Relaxed structures: Al2SiO5

In Al2SiO5, every Al atom was replaced by Sc or Y. Each began in the structure of Al2SiO5, and the atoms and the lattice relaxed within its symmetry.

Al2SiO5 (Pnma), relaxed in r2SCAN (VASP):
{"group": "Pnma", "cell": {"a": 7.67, "b": 5.768, "c": 7.497}, "sites": [["Al", "4a", 0, 0, 0], ["Al", "4c", 0.1554, 0.25, 0.3574], ["O", "4c", 0.0018, 0.25, 0.5228], ["O", "4c", 0.0669, 0.25, 0.143], ["O", "4c", 0.0909, 0.75, 0.1397], ["O", "8d", 0.2223, 0.0141, 0.8743], ["Si", "4c", 0.1599, 0.75, 0.3465]]}

Sc2SiO5 (Pnma), relaxed in PBEsol (VASP):
{"group": "Pnma", "cell": {"a": 8.248, "b": 6.421, "c": 7.687}, "sites": [["O", "4c", 0.0042, 0.75, 0.4385], ["O", "4c", 0.0544, 0.25, 0.1626], ["O", "4c", 0.1276, 0.75, 0.1209], ["O", "8d", 0.2235, 0.0382, 0.8718], ["Sc", "4a", 0, 0, 0], ["Sc", "4c", 0.1655, 0.25, 0.3903], ["Si", "4c", 0.1721, 0.75, 0.3317]]}

Y2SiO5 (Pnma), relaxed in r2SCAN (VASP):
{"group": "Pnma", "cell": {"a": 8.824, "b": 6.797, "c": 7.969}, "sites": [["O", "4c", 0.0146, 0.75, 0.4175], ["O", "4c", 0.0424, 0.25, 0.1698], ["O", "4c", 0.1425, 0.75, 0.1213], ["O", "8d", 0.2291, 0.0496, 0.8732], ["Si", "4c", 0.1773, 0.75, 0.3269], ["Y", "4a", 0, 0, 0], ["Y", "4c", 0.1594, 0.25, 0.4043]]}

Y2SiO5 (Pnma), relaxed in PBEsol (VASP):
{"group": "Pnma", "cell": {"a": 8.799, "b": 6.771, "c": 7.948}, "sites": [["O", "4c", 0.0136, 0.75, 0.419], ["O", "4c", 0.0438, 0.25, 0.1689], ["O", "4c", 0.1416, 0.75, 0.12], ["O", "8d", 0.2283, 0.0476, 0.8729], ["Si", "4c", 0.1772, 0.75, 0.327], ["Y", "4a", 0, 0, 0], ["Y", "4c", 0.1599, 0.25, 0.4034]]}
